W2AlGaB2 (C2/m)

W2AlGaB2 was modelled from WAlB (Cmcm) by making a 2 + 2 superlattice of Al and Ga (001) planes (on the ordered crystal's own axes).

We optimised the atoms and lattice with plane-wave r2SCAN in our DFT code, keeping the symmetry. For comparison we relaxed it with the machine-learned potential PET-MAD-S 1.6.

Computing times, on virtual CPUs of a shared Intel Xeon (Granite Rapids) server
Method | k-points | One run
r2SCAN (our DFT code) | 10×5×10 | 4.3 min on 2 CPUs
r2SCAN (VASP) | 10×5×10 | not given
PET-MAD-S 1.6 | n/a | under 1 s on 1 CPU
One run is the wall time to compute the 12-atom cell from scratch, at fixed geometry with those k-points, plus any analysis of its bands, orbitals and charges, which differs between methods.

The density of states is a broadened average over interpolated bands, and can be 20% or more from the value at the Fermi level itself. The k-mesh alone can make changes of about 3% in the density of states, so its trend here is hardly resolved.

Property | Method and value
Formation energy (eV/atom) | r2SCAN gives −0.236, PET-MAD-S 1.6 gives −0.256
Volume per atom (Å³) | r2SCAN gives 11.55, PET-MAD-S 1.6 gives 11.49
Bulk modulus (GPa) | PET-MAD-S 1.6 gives 257
Density of states within 0.4 eV of E_F (states/eV per atom) | r2SCAN gives 0.19

It has no band gap in r2SCAN, and the states at the Fermi level are mainly W d.

At 0 K, PET-MAD-S 1.6 finds no imaginary vibration in a supercell of 24 atoms.

The crystal is monoclinic (C2/m). Its primitive cell in fractional coordinates:
a, b, c = 3.214, 6.236, 7.101 Å; α, β, γ = 89.86°, 103.08°, 90°
B 0.5331 0.1245 0.0663
B 0.535 0.6251 0.0701
B 0.4669 0.3755 0.9337
B 0.465 0.8749 0.9299
Ga 0.7017 0.1227 0.4034
Ga 0.2983 0.3773 0.5966
Al 0.701 0.6246 0.402
Al 0.299 0.8754 0.598
W 0.0905 0.3749 0.181
W 0.0899 0.8741 0.1799
W 0.9095 0.1251 0.819
W 0.9101 0.6259 0.8201